Relaxed structures: CuO

One point defect at a time was put into CuO: Cu vacancy; N interstitial. The perfect cell has 32 atoms. Its lattice was held, and the atoms relaxed.

A neutral N interstitial in CuO (P42/mmc), 32-atom cell, relaxed in PBEsol (VASP):
33
Lattice="4.0697 4.0985 5.124 -4.1272 4.0985 5.0779 4.0697 -4.0985 5.124" pbc="T T T"
Cu 0.918 0.917 2.595
O 2.284 -1.059 3.777
O 2.034 1.87 3.82
O -2.024 2.215 3.844
Cu 3.16 0.966 5.082
Cu 1.089 2.974 5.05
O 0.306 4.236 6.244
O 4.159 -0.066 6.337
O 2.063 -1.925 6.407
O 2.008 1.882 6.365
O -2.066 2.137 6.419
O 3.978 4.013 6.456
Cu -0.799 3.269 7.387
Cu 3.111 -0.994 7.646
Cu 5.104 1.018 7.645
Cu 0.894 0.949 7.667
Cu 2.939 2.971 7.666
Cu 1.16 5.217 7.657
O 4.12 -0.083 8.917
O 1.965 1.903 8.921
O 0.253 4.19 8.893
O 3.812 4.067 8.976
N 5.77 1.91 9.167
Cu 3.053 0.938 10.187
Cu 1.055 3.004 10.187
Cu 2.933 5.176 10.241
Cu 0.916 7.203 10.24
Cu 6.982 0.937 10.308
Cu 4.69 2.933 10.387
O 1.959 1.886 11.492
O 3.815 4.136 11.571
Cu 2.905 2.986 12.791
O 3.887 4.049 14.083
